Relaxed structures: As2Te3

The amount of S in a sheet of As2Te3 was varied, by putting it in place of one As atom (3-fold site) in cells of 30, 20 and 10 atoms. In each cell the atoms and the in-plane lattice relaxed.

A sheet of As2Te3, relaxed in PBE (GPAW):
10
Lattice="10.2025 0 0 0 4.0386 0 0 0 19.2451" pbc="T T F"
Te 7.388 0 6.577
Te 0.513 2.019 7.829
As 5.996 2.019 7.828
As 9.112 0 8.983
Te 3.735 0 9.096
Te 7.273 2.019 10.149
As 1.896 2.019 10.262
Te 0.292 0 11.417
As 5.012 0 11.417
Te 3.619 2.019 12.668

A sheet of As2Te3, relaxed in rSCAN (GPAW):
10
Lattice="10.2796 0 0 0 4.0142 0 0 0 19.2451" pbc="T T F"
Te 7.486 0 6.557
Te 0.528 2.007 7.849
As 6.128 2.007 7.795
As 9.202 0 9.006
Te 3.743 0 9.135
Te 7.348 2.007 10.11
As 1.889 2.007 10.239
Te 0.283 0 11.396
As 4.962 0 11.45
Te 3.605 2.007 12.688

A sheet of As2Te3, relaxed in AM05 (SIESTA):
10
Lattice="10.1223 0 0 0 4.0351 0 0 0 19.2451" pbc="T T F"
Te 7.319 0 6.58
Te 0.52 2.018 7.81
As 5.91 2.018 7.841
As 9.038 0 8.966
Te 3.711 0 9.076
Te 7.21 2.018 10.169
As 1.884 2.018 10.279
Te 0.279 0 11.435
As 5.012 0 11.404
Te 3.602 2.018 12.665

S substituting for As (3-fold site) in a sheet of As2Te3, 8.33% S, relaxed in PBE (GPAW):
30
Lattice="10.2564 0.0003 0 0.0004 12.1966 0 0 0 19.2451" pbc="T T F"
Te 7.445 4.093 6.519
Te 7.403 8.137 6.53
Te 7.527 12.162 6.565
Te 0.553 2.006 7.79
As 6.145 2.026 7.776
Te 0.55 6.106 7.753
As 6.074 6.096 7.798
Te 0.559 10.172 7.804
As 6.118 10.163 7.815
As 9.167 4.047 8.922
As 9.196 8.177 8.919
Te 3.739 4.056 9.041
As 9.209 12.163 8.963
Te 3.759 8.141 9.106
Te 3.859 0.023 9.443
Te 7.417 2.043 10.074
As 1.91 6.094 10.137
Te 7.396 6.089 10.094
Te 7.414 10.157 10.112
As 1.834 2.068 10.23
As 1.927 10.135 10.318
As 5.046 4.098 11.341
Te 0.316 0 11.426
Te 0.28 4.093 11.357
Te 0.301 8.106 11.357
As 4.963 8.101 11.479
S 4.556 0.216 11.746
Te 3.519 2.292 12.675
Te 3.66 6.017 12.65
Te 3.358 9.719 12.79

S substituting for As (3-fold site) in a sheet of As2Te3, 8.33% S, relaxed in AM05 (SIESTA):
30
Lattice="10.1448 0.0008 0 0.001 12.1892 0 0 0 19.2451" pbc="T T F"
Te 7.352 4.09 6.542
Te 7.318 8.129 6.553
Te 7.407 12.158 6.579
Te 0.541 2.011 7.785
As 6.017 2.026 7.802
Te 0.53 6.098 7.757
As 5.956 6.094 7.82
Te 0.547 10.162 7.792
As 5.991 10.152 7.838
As 9.048 4.036 8.935
As 9.079 8.168 8.928
Te 3.708 4.058 9.011
As 9.092 12.16 8.959
Te 3.727 8.13 9.071
Te 3.81 0.018 9.349
Te 7.299 2.027 10.116
Te 7.29 6.091 10.13
As 1.834 2.064 10.244
As 1.895 6.089 10.171
Te 7.291 10.162 10.151
As 1.909 10.134 10.315
As 5.054 4.099 11.308
Te 0.311 0 11.444
Te 0.28 4.086 11.395
Te 0.296 8.103 11.393
As 4.982 8.106 11.431
S 4.578 0.169 11.669
Te 3.648 6.023 12.638
Te 3.533 2.261 12.654
Te 3.411 9.79 12.751

S substituting for As (3-fold site) in a sheet of As2Te3, 12.5% S, spin-polarized, relaxed in PBE (GPAW):
20
Lattice="10.2379 0 0 0 8.0796 0 0 0 19.2451" pbc="T T F"
Te 7.534 0 6.497
Te 7.39 4.04 6.457
As 6.11 2.007 7.741
As 6.11 6.073 7.741
Te 0.62 1.995 7.776
Te 0.62 6.085 7.776
As 9.248 0 8.886
As 9.14 4.04 8.905
Te 3.737 4.04 9.035
Te 3.902 0 9.556
Te 7.403 2.024 10.038
Te 7.403 6.056 10.038
As 1.879 2.059 10.252
As 1.879 6.02 10.252
Te 0.201 4.04 11.337
As 5.077 4.04 11.33
Te 0.303 0 11.384
S 4.495 0 11.867
Te 3.466 2.49 12.791
Te 3.466 5.589 12.791

S substituting for As (3-fold site) in a sheet of As2Te3, 12.5% S, spin-polarized, relaxed in AM05 (SIESTA):
20
Lattice="10.147 0 0 0 8.0707 0 0 0 19.2451" pbc="T T F"
Te 7.439 0 6.526
Te 7.323 4.035 6.494
Te 0.589 2.005 7.77
As 6.003 2.008 7.777
Te 0.589 6.065 7.77
As 6.003 6.063 7.777
As 9.152 0 8.89
As 9.026 4.035 8.931
Te 3.712 4.035 8.987
Te 3.866 0 9.465
Te 7.301 2.003 10.092
Te 7.301 6.067 10.092
As 1.873 2.058 10.263
As 1.873 6.013 10.263
As 5.099 4.035 11.269
Te 0.311 0 11.411
Te 0.208 4.035 11.378
S 4.538 0 11.794
Te 3.488 2.455 12.749
Te 3.488 5.616 12.749

S substituting for As (3-fold site) in a sheet of As2Te3, 25% S, relaxed in PBE (GPAW):
10
Lattice="10.0543 -0.0516 0 -0.0218 4.1647 0 0 0 19.2451" pbc="T T F"
Te 7.264 4.119 6.557
Te 0.593 2.081 7.781
As 5.952 2.052 7.813
As 9.018 -0.012 8.931
Te 3.737 4.117 9.23
Te 7.3 1.994 10.073
As 1.849 2.084 10.232
Te 0.297 4.161 11.386
S 4.696 3.908 11.534
Te 3.504 2.237 12.693

S substituting for As (3-fold site) in a sheet of As2Te3, 25% S, relaxed in rSCAN (GPAW):
10
Lattice="10.1371 -0.0421 0 -0.0182 4.1417 0 0 0 19.2451" pbc="T T F"
Te 7.394 -0.031 6.541
As 6.087 2.046 7.772
Te 0.599 2.053 7.822
As 9.111 0.017 8.971
Te 3.718 4.105 9.247
Te 7.348 1.977 10.046
As 1.854 2.069 10.242
Te 0.309 0.01 11.381
S 4.69 3.87 11.51
Te 3.526 2.234 12.7

S substituting for As (3-fold site) in a sheet of As2Te3, 25% S, relaxed in AM05 (SIESTA):
10
Lattice="9.8905 -0.0641 0 -0.0267 4.1551 0 0 0 19.2451" pbc="T T F"
Te 7.141 4.095 6.565
As 5.785 2.036 7.808
Te 0.575 2.071 7.798
As 8.841 -0.02 8.955
Te 3.643 4.104 9.161
Te 7.104 1.962 10.104
As 1.826 2.08 10.274
Te 0.268 4.144 11.437
S 4.725 3.919 11.463
Te 3.547 2.235 12.668
